Relaxed structures: Mg2CdZn3O6

Biaxial strain was applied to Mg2CdZn3O6 in the (10-10) plane. Positive strain is tensile. The atoms and the rest of the lattice relaxed, so that the only stress is the imposed one.

Mg2CdZn3O6 (P3m1), relaxed in LDA (SIESTA):
{"group": "P3m1", "cell": {"a": 3.017, "c": 14.827}, "sites": [["Cd", "1a", 0, 0, 0.6662], ["Mg", "1b", "1/3", "2/3", 0.0058], ["Mg", "1b", "1/3", "2/3", 0.4885], ["O", "1a", 0, 0, 0.4094], ["O", "1a", 0, 0, 0.9271], ["O", "1b", "1/3", "2/3", 0.247], ["O", "1b", "1/3", "2/3", 0.7664], ["O", "1c", "2/3", "1/3", 0.0847], ["O", "1c", "2/3", "1/3", 0.5657], ["Zn", "1a", 0, 0, 0.1663], ["Zn", "1c", "2/3", "1/3", 0.3278], ["Zn", "1c", "2/3", "1/3", 0.8451]]}

Mg2CdZn3O6 (P3m1), -1.6% biaxial strain in the (10-10) plane, relaxed in r2SCAN (our DFT code):
{"group": "Cm", "cell": {"a": 5.355, "b": 3.001, "c": 14.813, "beta": 90.42}, "sites": [["Cd", "2a", 0.4995, 0.5, 0.334], ["Mg", "2a", 0.3313, 0, 0.9943], ["Mg", "2a", 0.3381, 0, 0.5114], ["O", "2a", 0.0054, 0, 0.5896], ["O", "2a", 0.1639, 0.5, 0.9161], ["O", "2a", 0.1706, 0.5, 0.4345], ["O", "2a", 0.3275, 0, 0.2341], ["O", "2a", 0.3347, 0, 0.7529], ["O", "2a", 0.4989, 0.5, 0.0724], ["Zn", "2a", 0.0011, 0, 0.834], ["Zn", "2a", 0.1609, 0.5, 0.1548], ["Zn", "2a", 0.1683, 0.5, 0.6718]]}

Mg2CdZn3O6 (P3m1), -1.6% biaxial strain in the (10-10) plane, relaxed in PBEsol (our DFT code):
{"group": "Cm", "cell": {"a": 5.36, "b": 3.002, "c": 14.79, "beta": 90.4}, "sites": [["Cd", "2a", 0.4995, 0.5, 0.334], ["Mg", "2a", 0.3313, 0, 0.9944], ["Mg", "2a", 0.3381, 0, 0.5113], ["O", "2a", 0.0056, 0, 0.5898], ["O", "2a", 0.1638, 0.5, 0.916], ["O", "2a", 0.1704, 0.5, 0.4344], ["O", "2a", 0.3274, 0, 0.234], ["O", "2a", 0.3347, 0, 0.7529], ["O", "2a", 0.4991, 0.5, 0.0726], ["Zn", "2a", 0.0012, 0, 0.8339], ["Zn", "2a", 0.1607, 0.5, 0.155], ["Zn", "2a", 0.1682, 0.5, 0.6718]]}

Mg2CdZn3O6 (P3m1), -1.6% biaxial strain in the (10-10) plane, relaxed in LDA (SIESTA):
{"group": "Cm", "cell": {"a": 5.295, "b": 2.969, "c": 14.589, "beta": 90.04}, "sites": [["Cd", "2a", 0.4998, 0.5, 0.3339], ["Mg", "2a", 0.3319, 0, 0.9941], ["Mg", "2a", 0.3366, 0, 0.5117], ["O", "2a", 0.0031, 0, 0.5906], ["O", "2a", 0.1654, 0.5, 0.9153], ["O", "2a", 0.1696, 0.5, 0.4346], ["O", "2a", 0.3294, 0, 0.2335], ["O", "2a", 0.3343, 0, 0.753], ["O", "2a", 0.4984, 0.5, 0.0727], ["Zn", "2a", 0.001, 0, 0.8337], ["Zn", "2a", 0.1626, 0.5, 0.1547], ["Zn", "2a", 0.1678, 0.5, 0.6723]]}

Mg2CdZn3O6 (P3m1), -0.8% biaxial strain in the (10-10) plane, relaxed in r2SCAN (our DFT code):
{"group": "Cm", "cell": {"a": 5.318, "b": 3.025, "c": 14.933, "beta": 90.23}, "sites": [["Cd", "2a", 0.4997, 0.5, 0.334], ["Mg", "2a", 0.3323, 0, 0.9944], ["Mg", "2a", 0.3358, 0, 0.5113], ["O", "2a", 0.0028, 0, 0.5896], ["O", "2a", 0.1652, 0.5, 0.9161], ["O", "2a", 0.1686, 0.5, 0.4345], ["O", "2a", 0.3303, 0, 0.2342], ["O", "2a", 0.334, 0, 0.7529], ["O", "2a", 0.4995, 0.5, 0.0725], ["Zn", "2a", 0.0004, 0, 0.834], ["Zn", "2a", 0.1638, 0.5, 0.1549], ["Zn", "2a", 0.1675, 0.5, 0.6718]]}

Mg2CdZn3O6 (P3m1), -0.8% biaxial strain in the (10-10) plane, relaxed in PBEsol (our DFT code):
{"group": "Cm", "cell": {"a": 5.321, "b": 3.026, "c": 14.91, "beta": 90.22}, "sites": [["Cd", "2a", 0.4997, 0.5, 0.334], ["Mg", "2a", 0.3323, 0, 0.9944], ["Mg", "2a", 0.3358, 0, 0.5112], ["O", "2a", 0.0029, 0, 0.5898], ["O", "2a", 0.1651, 0.5, 0.916], ["O", "2a", 0.1685, 0.5, 0.4344], ["O", "2a", 0.3303, 0, 0.234], ["O", "2a", 0.334, 0, 0.7529], ["O", "2a", 0.4996, 0.5, 0.0727], ["Zn", "2a", 0.0005, 0, 0.8339], ["Zn", "2a", 0.1637, 0.5, 0.155], ["Zn", "2a", 0.1675, 0.5, 0.6718]]}

Mg2CdZn3O6 (P3m1), -0.8% biaxial strain in the (10-10) plane, relaxed in LDA (SIESTA):
{"group": "Cm", "cell": {"a": 5.26, "b": 2.993, "c": 14.708, "beta": 90.04}, "sites": [["Cd", "2a", 0.4999, 0.5, 0.3339], ["Mg", "2a", 0.3326, 0, 0.9941], ["Mg", "2a", 0.3351, 0, 0.5116], ["O", "2a", 0.0019, 0, 0.5906], ["O", "2a", 0.166, 0.5, 0.9153], ["O", "2a", 0.1682, 0.5, 0.4345], ["O", "2a", 0.3312, 0, 0.2335], ["O", "2a", 0.334, 0, 0.753], ["O", "2a", 0.4993, 0.5, 0.0728], ["Zn", "2a", 0.0002, 0, 0.8337], ["Zn", "2a", 0.1646, 0.5, 0.1548], ["Zn", "2a", 0.1672, 0.5, 0.6722]]}

Mg2CdZn3O6 (P3m1), +0.8% biaxial strain in the (10-10) plane, relaxed in r2SCAN (our DFT code):
{"group": "Cm", "cell": {"a": 5.248, "b": 3.074, "c": 15.174, "beta": 90.27}, "sites": [["Cd", "2a", 0.4996, 0.5, 0.334], ["Mg", "2a", 0.1656, 0.5, 0.9945], ["Mg", "2a", 0.1692, 0.5, 0.5111], ["O", "2a", 0.0032, 0, 0.5895], ["O", "2a", 0.1635, 0.5, 0.2344], ["O", "2a", 0.1674, 0.5, 0.7528], ["O", "2a", 0.3316, 0, 0.9162], ["O", "2a", 0.3352, 0, 0.4342], ["O", "2a", 0.4996, 0.5, 0.0726], ["Zn", "2a", 0.0004, 0, 0.834], ["Zn", "2a", 0.3304, 0, 0.1551], ["Zn", "2a", 0.3344, 0, 0.6717]]}

Mg2CdZn3O6 (P3m1), +0.8% biaxial strain in the (10-10) plane, relaxed in PBEsol (our DFT code):
{"group": "Cm", "cell": {"a": 5.248, "b": 3.075, "c": 15.151, "beta": 90.26}, "sites": [["Cd", "2a", 0.0003, 0, 0.666], ["Mg", "2a", 0.3309, 0, 0.489], ["Mg", "2a", 0.3344, 0, 0.0055], ["O", "2a", 0.0003, 0, 0.9271], ["O", "2a", 0.165, 0.5, 0.5659], ["O", "2a", 0.1684, 0.5, 0.084], ["O", "2a", 0.3326, 0, 0.2472], ["O", "2a", 0.3364, 0, 0.7658], ["O", "2a", 0.4969, 0.5, 0.4103], ["Zn", "2a", 0.1657, 0.5, 0.3283], ["Zn", "2a", 0.1696, 0.5, 0.8448], ["Zn", "2a", 0.4996, 0.5, 0.1661]]}

Mg2CdZn3O6 (P3m1), +0.8% biaxial strain in the (10-10) plane, relaxed in LDA (SIESTA):
{"group": "Cm", "cell": {"a": 5.191, "b": 3.041, "c": 14.946, "beta": 90.06}, "sites": [["Cd", "2a", 0.0001, 0, 0.6662], ["Mg", "2a", 0.3315, 0, 0.4886], ["Mg", "2a", 0.3341, 0, 0.0058], ["O", "2a", 0.0006, 0, 0.9269], ["O", "2a", 0.1652, 0.5, 0.5658], ["O", "2a", 0.1676, 0.5, 0.0847], ["O", "2a", 0.3327, 0, 0.2471], ["O", "2a", 0.3357, 0, 0.7663], ["O", "2a", 0.498, 0.5, 0.4095], ["Zn", "2a", 0.166, 0.5, 0.3279], ["Zn", "2a", 0.169, 0.5, 0.845], ["Zn", "2a", 0.4995, 0.5, 0.1663]]}

Mg2CdZn3O6 (P3m1), +1.6% biaxial strain in the (10-10) plane, relaxed in r2SCAN (our DFT code):
{"group": "Cm", "cell": {"a": 5.216, "b": 3.099, "c": 15.295, "beta": 90.6}, "sites": [["Cd", "2a", 0.0008, 0, 0.666], ["Mg", "2a", 0.328, 0, 0.489], ["Mg", "2a", 0.3356, 0, 0.0055], ["O", "2a", 0.0007, 0, 0.9273], ["O", "2a", 0.163, 0.5, 0.5659], ["O", "2a", 0.1705, 0.5, 0.0838], ["O", "2a", 0.3318, 0, 0.2472], ["O", "2a", 0.34, 0, 0.7655], ["O", "2a", 0.4932, 0.5, 0.4106], ["Zn", "2a", 0.1644, 0.5, 0.3284], ["Zn", "2a", 0.1726, 0.5, 0.8448], ["Zn", "2a", 0.4993, 0.5, 0.166]]}

Mg2CdZn3O6 (P3m1), +1.6% biaxial strain in the (10-10) plane, relaxed in PBEsol (our DFT code):
{"group": "Cm", "cell": {"a": 5.215, "b": 3.1, "c": 15.272, "beta": 90.59}, "sites": [["Cd", "2a", 0.0008, 0, 0.666], ["Mg", "2a", 0.3281, 0, 0.4891], ["Mg", "2a", 0.3355, 0, 0.0054], ["O", "2a", 0.0003, 0, 0.9271], ["O", "2a", 0.1634, 0.5, 0.566], ["O", "2a", 0.1705, 0.5, 0.0839], ["O", "2a", 0.3318, 0, 0.2472], ["O", "2a", 0.3399, 0, 0.7656], ["O", "2a", 0.4932, 0.5, 0.4105], ["Zn", "2a", 0.1644, 0.5, 0.3284], ["Zn", "2a", 0.1726, 0.5, 0.8447], ["Zn", "2a", 0.4992, 0.5, 0.1661]]}

Mg2CdZn3O6 (P3m1), +1.6% biaxial strain in the (10-10) plane, relaxed in LDA (SIESTA):
{"group": "Cm", "cell": {"a": 5.16, "b": 3.065, "c": 15.064, "beta": 90.12}, "sites": [["Cd", "2a", 0.4999, 0.5, 0.3338], ["Mg", "2a", 0.1653, 0.5, 0.9943], ["Mg", "2a", 0.17, 0.5, 0.5113], ["O", "2a", 0.0035, 0, 0.5904], ["O", "2a", 0.1627, 0.5, 0.2339], ["O", "2a", 0.1675, 0.5, 0.7529], ["O", "2a", 0.3317, 0, 0.9154], ["O", "2a", 0.3359, 0, 0.434], ["O", "2a", 0.499, 0.5, 0.0731], ["Zn", "2a", 0.0007, 0, 0.8337], ["Zn", "2a", 0.3295, 0, 0.1552], ["Zn", "2a", 0.3343, 0, 0.6721]]}

Mg2CdZn3O6 (P3m1), +1.6% biaxial strain in the (10-10) plane, other dimensions held, relaxed in r2SCAN (our DFT code):
{"group": "Cm", "cell": {"a": 5.283, "b": 3.099, "c": 15.295, "beta": 90.0}, "sites": [["Cd", "2a", 0.4997, 0.5, 0.6661], ["Mg", "2a", 0.1654, 0.5, 0.0055], ["Mg", "2a", 0.1697, 0.5, 0.4891], ["O", "2a", 0.0032, 0, 0.4105], ["O", "2a", 0.1627, 0.5, 0.7654], ["O", "2a", 0.1675, 0.5, 0.2472], ["O", "2a", 0.3318, 0, 0.0839], ["O", "2a", 0.3361, 0, 0.5661], ["O", "2a", 0.499, 0.5, 0.9271], ["Zn", "2a", 0.0006, 0, 0.1661], ["Zn", "2a", 0.3298, 0, 0.8447], ["Zn", "2a", 0.3344, 0, 0.3283]]}

Mg2CdZn3O6 (P3m1), +1.6% biaxial strain in the (10-10) plane, other dimensions held, relaxed in PBEsol (our DFT code):
{"group": "Cm", "cell": {"a": 5.284, "b": 3.1, "c": 15.272, "beta": 90.0}, "sites": [["Cd", "2a", 0.4997, 0.5, 0.6661], ["Mg", "2a", 0.1654, 0.5, 0.0054], ["Mg", "2a", 0.1697, 0.5, 0.4892], ["O", "2a", 0.0033, 0, 0.4103], ["O", "2a", 0.1626, 0.5, 0.7656], ["O", "2a", 0.1676, 0.5, 0.2472], ["O", "2a", 0.3318, 0, 0.0841], ["O", "2a", 0.336, 0, 0.5662], ["O", "2a", 0.4991, 0.5, 0.9269], ["Zn", "2a", 0.0007, 0, 0.1661], ["Zn", "2a", 0.3297, 0, 0.8446], ["Zn", "2a", 0.3344, 0, 0.3283]]}

Mg2CdZn3O6 (P3m1), +1.6% biaxial strain in the (10-10) plane, other dimensions held, relaxed in LDA (SIESTA):
{"group": "Cm", "cell": {"a": 5.225, "b": 3.065, "c": 15.064, "beta": 90.0}, "sites": [["Cd", "2a", 0.4998, 0.5, 0.6663], ["Mg", "2a", 0.1658, 0.5, 0.0057], ["Mg", "2a", 0.1687, 0.5, 0.4888], ["O", "2a", 0.0021, 0, 0.4094], ["O", "2a", 0.1638, 0.5, 0.7661], ["O", "2a", 0.1674, 0.5, 0.2471], ["O", "2a", 0.3325, 0, 0.0848], ["O", "2a", 0.3351, 0, 0.5662], ["O", "2a", 0.4993, 0.5, 0.9267], ["Zn", "2a", 0.0007, 0, 0.1664], ["Zn", "2a", 0.3307, 0, 0.8447], ["Zn", "2a", 0.334, 0, 0.3279]]}
